Relaxed structures: In2GaN3

In In2GaN3, every In atom was replaced by Al, Sc or As. Each began in the structure of In2GaN3, and the atoms and the lattice relaxed within its symmetry.

In2GaN3 (P3m1), relaxed in PBEsol:
{"group": "P3m1", "cell": {"a": 3.416, "c": 16.744}, "sites": [["Ga", "1a", 0, 0, 0.1644], ["Ga", "1a", 0, 0, 0.8395], ["In", "1a", 0, 0, 0.5007], ["In", "1c", "2/3", "1/3", 0.0008], ["In", "1c", "2/3", "1/3", 0.3255], ["In", "1c", "2/3", "1/3", 0.6759], ["N", "1a", 0, 0, 0.2795], ["N", "1a", 0, 0, 0.6289], ["N", "1a", 0, 0, 0.9546], ["N", "1c", "2/3", "1/3", 0.1306], ["N", "1c", "2/3", "1/3", 0.4538], ["N", "1c", "2/3", "1/3", 0.8058]]}

Al2GaN3 (P3m1), relaxed in PBEsol:
{"group": "P3m1", "cell": {"a": 3.136, "c": 15.179}, "sites": [["Al", "1a", 0, 0, 0.4999], ["Al", "1c", "2/3", "1/3", 0.336], ["Al", "1c", "2/3", "1/3", 0.6636], ["Al", "1c", "2/3", "1/3", 0.9997], ["Ga", "1a", 0, 0, 0.1686], ["Ga", "1a", 0, 0, 0.8324], ["N", "1a", 0, 0, 0.298], ["N", "1a", 0, 0, 0.625], ["N", "1a", 0, 0, 0.9618], ["N", "1c", "2/3", "1/3", 0.1249], ["N", "1c", "2/3", "1/3", 0.4612], ["N", "1c", "2/3", "1/3", 0.7888]]}

Sc2GaN3 (P-6m2), relaxed in PBEsol:
{"group": "P-6m2", "cell": {"a": 3.6, "c": 13.306}, "sites": [["Ga", "2g", 0, 0, 0.3338], ["N", "1b", 0, 0, 0.5], ["N", "1e", "2/3", "1/3", 0], ["N", "2g", 0, 0, 0.168], ["N", "2i", "2/3", "1/3", 0.3347], ["Sc", "1a", 0, 0, 0], ["Sc", "1f", "2/3", "1/3", 0.5], ["Sc", "2i", "2/3", "1/3", 0.1706]]}

Sc2GaN3 (P-6m2), relaxed in r2SCAN:
{"group": "P-6m2", "cell": {"a": 3.615, "c": 13.372}, "sites": [["Ga", "2g", 0, 0, 0.3342], ["N", "1b", 0, 0, 0.5], ["N", "1e", "2/3", "1/3", 0], ["N", "2g", 0, 0, 0.1693], ["N", "2i", "2/3", "1/3", 0.335], ["Sc", "1a", 0, 0, 0], ["Sc", "1f", "2/3", "1/3", 0.5], ["Sc", "2i", "2/3", "1/3", 0.1713]]}

As2GaN3 (P3m1), unstable to distortion according to a learned potential, relaxed in r2SCAN:
{"group": "P3m1", "cell": {"a": 3.073, "c": 23.965}, "sites": [["As", "1a", 0, 0, 0.4878], ["As", "1c", "2/3", "1/3", 0.2966], ["As", "1c", "2/3", "1/3", 0.6822], ["As", "1c", "2/3", "1/3", 0.9921], ["Ga", "1a", 0, 0, 0.1557], ["Ga", "1a", 0, 0, 0.8512], ["N", "1a", 0, 0, 0.2581], ["N", "1a", 0, 0, 0.6444], ["N", "1a", 0, 0, 0.9536], ["N", "1c", "2/3", "1/3", 0.1462], ["N", "1c", "2/3", "1/3", 0.45], ["N", "1c", "2/3", "1/3", 0.842]]}

Sc2GaN3 (P3m1), held on the lattice of In2GaN3, relaxed in PBEsol:
{"group": "P3m1", "cell": {"a": 3.416, "c": 16.744}, "sites": [["Ga", "1a", 0, 0, 0.1669], ["Ga", "1a", 0, 0, 0.839], ["N", "1a", 0, 0, 0.2863], ["N", "1a", 0, 0, 0.628], ["N", "1a", 0, 0, 0.9585], ["N", "1c", "2/3", "1/3", 0.1299], ["N", "1c", "2/3", "1/3", 0.4558], ["N", "1c", "2/3", "1/3", 0.8021], ["Sc", "1a", 0, 0, 0.4982], ["Sc", "1c", "2/3", "1/3", 0.3259], ["Sc", "1c", "2/3", "1/3", 0.6708], ["Sc", "1c", "2/3", "1/3", 0.9986]]}

Sc2GaN3 (P3m1), held on the lattice of In2GaN3, relaxed in r2SCAN:
{"group": "P3m1", "cell": {"a": 3.423, "c": 16.762}, "sites": [["Ga", "1a", 0, 0, 0.1666], ["Ga", "1a", 0, 0, 0.8396], ["N", "1a", 0, 0, 0.2854], ["N", "1a", 0, 0, 0.6284], ["N", "1a", 0, 0, 0.9583], ["N", "1c", "2/3", "1/3", 0.1301], ["N", "1c", "2/3", "1/3", 0.4554], ["N", "1c", "2/3", "1/3", 0.8031], ["Sc", "1a", 0, 0, 0.4981], ["Sc", "1c", "2/3", "1/3", 0.3251], ["Sc", "1c", "2/3", "1/3", 0.6715], ["Sc", "1c", "2/3", "1/3", 0.9985]]}
